Cubic KMoIn2F6 from first principles

This crystal was modelled from KMoTl2F6 (Fm-3m) by replacing Tl by In.

Structure relaxed by PBE in the program VASP. Also run on that structure: the hybrid HSE06@PBE (GPAW) and LAK (VASP). Relaxed separately: the machine-learned potential MACE-MPA-0.

Computing times, on virtual CPUs of a shared server
Method | k-points | One run
PBE (VASP) | 5×5×5 | not given
LAK (VASP) | 5×5×5 | not given
HSE06@PBE (GPAW) | 3×3×3 | 2.6 min on 4 CPUs
MACE-MPA-0 | n/a | under 1 s on 1 CPU
One run is the wall time to compute the 10-atom cell from scratch, at fixed geometry with those k-points, plus any analysis of its bands, orbitals and charges, which differs between methods.

A machine-learned potential finds that this structure, once disturbed, distorts and gains at least 50 meV per atom. The HSE06@PBE k-mesh misses a band edge, which was reached by a step of 0.62 eV along the PBE bands. The spins were started parallel, and another order may lie lower.

The crystal is cubic (Fm-3m). Its primitive cell in extended XYZ format, in Å:
10
Lattice="0 4.5932 4.5932 4.5932 0 4.5932 4.5932 4.5932 0" pbc="T T T"
F 4.593 7.122 4.593
F 4.593 4.593 2.064
F 4.593 4.593 7.122
F 2.064 4.593 4.593
F 4.593 2.064 4.593
F 7.122 4.593 4.593
K 4.593 4.593 4.593
Mo 0 0 0
In 6.89 6.89 6.89
In 2.297 2.297 2.297

K has 6 F at 2.53 Å; Mo has 6 F at 2.06 Å.

Property | Method and value
Band gap (eV) | PBE gives 0.36, HSE06@PBE gives 1.77, LAK gives 1.10
Formation energy (eV/atom) | PBE gives −2.108
Spin moment per atom (μB) | PBE gives 0.30, HSE06@PBE gives 0.30, LAK gives 0.30
Volume per atom (Å³) | PBE gives 19.38, MACE-MPA-0 gives 19.92
Harmonic-mean electron mass (m_e) | PBE gives 0.518

In PBE the valence edge is mainly Mo d; the conduction edge is mainly In p.

At 0 K, MACE-MPA-0 finds it unstable, with imaginary vibration at the zone centre (down to 84i cm⁻¹).